Relaxed structures: HgZn4Se4Te

In HgZn4Se4Te, every Zn atom was replaced by Be, Mg or Cd. Each began in the structure of HgZn4Se4Te, and the atoms and the lattice relaxed within its symmetry.

HgZn4Se4Te (Imm2), relaxed in HSE06 (our DFT code):
{"group": "Imm2", "cell": {"a": 4.157, "b": 4.157, "c": 29.491}, "sites": [["Hg", "2a", 0, 0, 0.4032], ["Se", "2b", 0, 0.5, 0.1452], ["Se", "2b", 0, 0.5, 0.3471], ["Se", "2b", 0, 0.5, 0.552], ["Se", "2b", 0, 0.5, 0.9593], ["Te", "2b", 0, 0.5, 0.7464], ["Zn", "2a", 0, 0, 0.0054], ["Zn", "2a", 0, 0, 0.1921], ["Zn", "2a", 0, 0, 0.5985], ["Zn", "2a", 0, 0, 0.8007]]}

HgZn4Se4Te (Imm2), relaxed in PBEsol (our DFT code):
{"group": "Imm2", "cell": {"a": 4.111, "b": 4.111, "c": 29.154}, "sites": [["Hg", "2a", 0, 0, 0.5967], ["Se", "2b", 0, 0.5, 0.1536], ["Se", "2b", 0, 0.5, 0.3548], ["Se", "2b", 0, 0.5, 0.54], ["Se", "2b", 0, 0.5, 0.9477], ["Te", "2b", 0, 0.5, 0.7539], ["Zn", "2a", 0, 0, 0.1997], ["Zn", "2a", 0, 0, 0.4013], ["Zn", "2a", 0, 0, 0.8081], ["Zn", "2a", 0, 0, 0.9942]]}

HgZn4Se4Te (Imm2), relaxed in r2SCAN (our DFT code):
{"group": "Imm2", "cell": {"a": 4.136, "b": 4.136, "c": 29.381}, "sites": [["Hg", "2b", 0, 0.5, 0.4033], ["Se", "2a", 0, 0, 0.1451], ["Se", "2a", 0, 0, 0.3462], ["Se", "2a", 0, 0, 0.5524], ["Se", "2a", 0, 0, 0.9603], ["Te", "2a", 0, 0, 0.746], ["Zn", "2b", 0, 0.5, 0.006], ["Zn", "2b", 0, 0.5, 0.1918], ["Zn", "2b", 0, 0.5, 0.5987], ["Zn", "2b", 0, 0.5, 0.8002]]}

HgZn4Se4Te (Imm2), relaxed in vdW-DF3-opt2 (Quantum ESPRESSO):
{"group": "Imm2", "cell": {"a": 4.143, "b": 4.143, "c": 29.43}, "sites": [["Hg", "2a", 0, 0, 0.5967], ["Se", "2b", 0, 0.5, 0.154], ["Se", "2b", 0, 0.5, 0.3549], ["Se", "2b", 0, 0.5, 0.5395], ["Se", "2b", 0, 0.5, 0.9475], ["Te", "2b", 0, 0.5, 0.7541], ["Zn", "2a", 0, 0, 0.1999], ["Zn", "2a", 0, 0, 0.4013], ["Zn", "2a", 0, 0, 0.8083], ["Zn", "2a", 0, 0, 0.9939]]}

HgZn4Se4Te (Imm2), relaxed in LDA (CP2K):
{"group": "Imm2", "cell": {"a": 4.079, "b": 4.08, "c": 28.927}, "sites": [["Hg", "2a", 0, 0, 0.4033], ["Se", "2b", 0, 0.5, 0.1451], ["Se", "2b", 0, 0.5, 0.3464], ["Se", "2b", 0, 0.5, 0.5523], ["Se", "2b", 0, 0.5, 0.9601], ["Te", "2b", 0, 0.5, 0.7461], ["Zn", "2a", 0, 0, 0.0059], ["Zn", "2a", 0, 0, 0.1917], ["Zn", "2a", 0, 0, 0.5986], ["Zn", "2a", 0, 0, 0.8004]]}

HgBe4Se4Te (Imm2), relaxed in PBEsol (our DFT code):
{"group": "Imm2", "cell": {"a": 3.795, "b": 3.796, "c": 27.688}, "sites": [["Be", "2b", 0, 0.5, 0.0115], ["Be", "2b", 0, 0.5, 0.1896], ["Be", "2b", 0, 0.5, 0.6007], ["Be", "2b", 0, 0.5, 0.795], ["Hg", "2b", 0, 0.5, 0.4032], ["Se", "2a", 0, 0, 0.1453], ["Se", "2a", 0, 0, 0.3377], ["Se", "2a", 0, 0, 0.5563], ["Se", "2a", 0, 0, 0.9686], ["Te", "2a", 0, 0, 0.7422]]}

HgBe4Se4Te (Imm2), relaxed in r2SCAN (our DFT code):
{"group": "Imm2", "cell": {"a": 3.821, "b": 3.822, "c": 27.928}, "sites": [["Be", "2b", 0, 0.5, 0.0115], ["Be", "2b", 0, 0.5, 0.1896], ["Be", "2b", 0, 0.5, 0.6007], ["Be", "2b", 0, 0.5, 0.7949], ["Hg", "2b", 0, 0.5, 0.4032], ["Se", "2a", 0, 0, 0.1452], ["Se", "2a", 0, 0, 0.3377], ["Se", "2a", 0, 0, 0.5563], ["Se", "2a", 0, 0, 0.9686], ["Te", "2a", 0, 0, 0.7422]]}

HgBe4Se4Te (Imm2), relaxed in vdW-DF3-opt2 (Quantum ESPRESSO):
{"group": "Imm2", "cell": {"a": 3.817, "b": 3.817, "c": 27.978}, "sites": [["Be", "2b", 0, 0.5, 0.0119], ["Be", "2b", 0, 0.5, 0.1895], ["Be", "2b", 0, 0.5, 0.6009], ["Be", "2b", 0, 0.5, 0.7945], ["Hg", "2b", 0, 0.5, 0.4032], ["Se", "2a", 0, 0, 0.1453], ["Se", "2a", 0, 0, 0.337], ["Se", "2a", 0, 0, 0.5566], ["Se", "2a", 0, 0, 0.9692], ["Te", "2a", 0, 0, 0.7419]]}

HgMg4Se4Te (Imm2), relaxed in PBEsol (our DFT code):
{"group": "Imm2", "cell": {"a": 4.32, "b": 4.321, "c": 30.008}, "sites": [["Hg", "2b", 0, 0.5, 0.404], ["Mg", "2b", 0, 0.5, 0.0021], ["Mg", "2b", 0, 0.5, 0.1917], ["Mg", "2b", 0, 0.5, 0.5966], ["Mg", "2b", 0, 0.5, 0.8054], ["Se", "2a", 0, 0, 0.144], ["Se", "2a", 0, 0, 0.3525], ["Se", "2a", 0, 0, 0.5494], ["Se", "2a", 0, 0, 0.9555], ["Te", "2a", 0, 0, 0.7486]]}

HgMg4Se4Te (Imm2), relaxed in r2SCAN (our DFT code):
{"group": "Imm2", "cell": {"a": 4.331, "b": 4.331, "c": 30.177}, "sites": [["Hg", "2a", 0, 0, 0.4041], ["Mg", "2a", 0, 0, 0.0026], ["Mg", "2a", 0, 0, 0.1916], ["Mg", "2a", 0, 0, 0.5967], ["Mg", "2a", 0, 0, 0.805], ["Se", "2b", 0, 0.5, 0.144], ["Se", "2b", 0, 0.5, 0.3518], ["Se", "2b", 0, 0.5, 0.5497], ["Se", "2b", 0, 0.5, 0.9562], ["Te", "2b", 0, 0.5, 0.7483]]}

HgMg4Se4Te (Imm2), relaxed in vdW-DF3-opt2 (Quantum ESPRESSO):
{"group": "Imm2", "cell": {"a": 4.341, "b": 4.341, "c": 30.183}, "sites": [["Hg", "2a", 0, 0, 0.404], ["Mg", "2a", 0, 0, 0.0027], ["Mg", "2a", 0, 0, 0.1916], ["Mg", "2a", 0, 0, 0.5968], ["Mg", "2a", 0, 0, 0.8048], ["Se", "2b", 0, 0.5, 0.1441], ["Se", "2b", 0, 0.5, 0.3514], ["Se", "2b", 0, 0.5, 0.5498], ["Se", "2b", 0, 0.5, 0.9565], ["Te", "2b", 0, 0.5, 0.7482]]}

HgCd4Se4Te (Imm2), relaxed in PBEsol (our DFT code):
{"group": "Imm2", "cell": {"a": 4.378, "b": 4.378, "c": 30.688}, "sites": [["Cd", "2a", 0, 0, 0.1945], ["Cd", "2a", 0, 0, 0.403], ["Cd", "2a", 0, 0, 0.8062], ["Cd", "2a", 0, 0, 0.9995], ["Hg", "2a", 0, 0, 0.5968], ["Se", "2b", 0, 0.5, 0.1462], ["Se", "2b", 0, 0.5, 0.3547], ["Se", "2b", 0, 0.5, 0.5476], ["Se", "2b", 0, 0.5, 0.9512], ["Te", "2b", 0, 0.5, 0.7504]]}

HgCd4Se4Te (Imm2), relaxed in r2SCAN (our DFT code):
{"group": "Imm2", "cell": {"a": 4.418, "b": 4.418, "c": 30.946}, "sites": [["Cd", "2a", 0, 0, 0.1944], ["Cd", "2a", 0, 0, 0.4031], ["Cd", "2a", 0, 0, 0.8063], ["Cd", "2a", 0, 0, 0.9995], ["Hg", "2a", 0, 0, 0.5967], ["Se", "2b", 0, 0.5, 0.1461], ["Se", "2b", 0, 0.5, 0.3548], ["Se", "2b", 0, 0.5, 0.5475], ["Se", "2b", 0, 0.5, 0.9513], ["Te", "2b", 0, 0.5, 0.7503]]}

HgCd4Se4Te (Imm2), relaxed in vdW-DF3-opt2 (Quantum ESPRESSO):
{"group": "Imm2", "cell": {"a": 4.426, "b": 4.429, "c": 31.02}, "sites": [["Cd", "2a", 0, 0, 0.1945], ["Cd", "2a", 0, 0, 0.4031], ["Cd", "2a", 0, 0, 0.8063], ["Cd", "2a", 0, 0, 0.9993], ["Hg", "2a", 0, 0, 0.5967], ["Se", "2b", 0, 0.5, 0.1463], ["Se", "2b", 0, 0.5, 0.3548], ["Se", "2b", 0, 0.5, 0.5473], ["Se", "2b", 0, 0.5, 0.9512], ["Te", "2b", 0, 0.5, 0.7505]]}

HgCd4Se4Te (Imm2), relaxed in LDA (CP2K):
{"group": "Imm2", "cell": {"a": 4.348, "b": 4.349, "c": 30.47}, "sites": [["Cd", "2b", 0, 0.5, 0.1943], ["Cd", "2b", 0, 0.5, 0.4031], ["Cd", "2b", 0, 0.5, 0.8062], ["Cd", "2b", 0, 0.5, 0.9996], ["Hg", "2b", 0, 0.5, 0.5967], ["Se", "2a", 0, 0, 0.1459], ["Se", "2a", 0, 0, 0.3547], ["Se", "2a", 0, 0, 0.5477], ["Se", "2a", 0, 0, 0.9513], ["Te", "2a", 0, 0, 0.7503]]}

HgCd4Se4Te (Imm2), held on the lattice of HgZn4Se4Te, relaxed in HSE06 (our DFT code):
{"group": "Imm2", "cell": {"a": 4.156, "b": 4.157, "c": 29.491}, "sites": [["Cd", "2a", 0, 0, 0.0006], ["Cd", "2a", 0, 0, 0.1935], ["Cd", "2a", 0, 0, 0.5969], ["Cd", "2a", 0, 0, 0.8057], ["Hg", "2a", 0, 0, 0.4032], ["Se", "2b", 0, 0.5, 0.1452], ["Se", "2b", 0, 0.5, 0.3539], ["Se", "2b", 0, 0.5, 0.5487], ["Se", "2b", 0, 0.5, 0.9525], ["Te", "2b", 0, 0.5, 0.7496]]}

HgCd4Se4Te (Imm2), held on the lattice of HgZn4Se4Te, relaxed in PBEsol (our DFT code):
{"group": "Imm2", "cell": {"a": 4.111, "b": 4.111, "c": 29.154}, "sites": [["Cd", "2a", 0, 0, 0.1944], ["Cd", "2a", 0, 0, 0.403], ["Cd", "2a", 0, 0, 0.8066], ["Cd", "2a", 0, 0, 0.9992], ["Hg", "2a", 0, 0, 0.5967], ["Se", "2b", 0, 0.5, 0.1463], ["Se", "2b", 0, 0.5, 0.3548], ["Se", "2b", 0, 0.5, 0.5472], ["Se", "2b", 0, 0.5, 0.9511], ["Te", "2b", 0, 0.5, 0.7505]]}

HgCd4Se4Te (Imm2), held on the lattice of HgZn4Se4Te, relaxed in r2SCAN (our DFT code):
{"group": "Imm2", "cell": {"a": 4.136, "b": 4.136, "c": 29.38}, "sites": [["Cd", "2b", 0, 0.5, 0.0007], ["Cd", "2b", 0, 0.5, 0.1934], ["Cd", "2b", 0, 0.5, 0.5969], ["Cd", "2b", 0, 0.5, 0.8057], ["Hg", "2b", 0, 0.5, 0.4033], ["Se", "2a", 0, 0, 0.1451], ["Se", "2a", 0, 0, 0.3538], ["Se", "2a", 0, 0, 0.5488], ["Se", "2a", 0, 0, 0.9527], ["Te", "2a", 0, 0, 0.7496]]}

HgCd4Se4Te (Imm2), held on the lattice of HgZn4Se4Te, relaxed in vdW-DF3-opt2 (Quantum ESPRESSO):
{"group": "Imm2", "cell": {"a": 4.142, "b": 4.143, "c": 29.43}, "sites": [["Cd", "2b", 0, 0.5, 0.1943], ["Cd", "2b", 0, 0.5, 0.4031], ["Cd", "2b", 0, 0.5, 0.8068], ["Cd", "2b", 0, 0.5, 0.9992], ["Hg", "2b", 0, 0.5, 0.5967], ["Se", "2a", 0, 0, 0.1464], ["Se", "2a", 0, 0, 0.3549], ["Se", "2a", 0, 0, 0.5471], ["Se", "2a", 0, 0, 0.9511], ["Te", "2a", 0, 0, 0.7505]]}
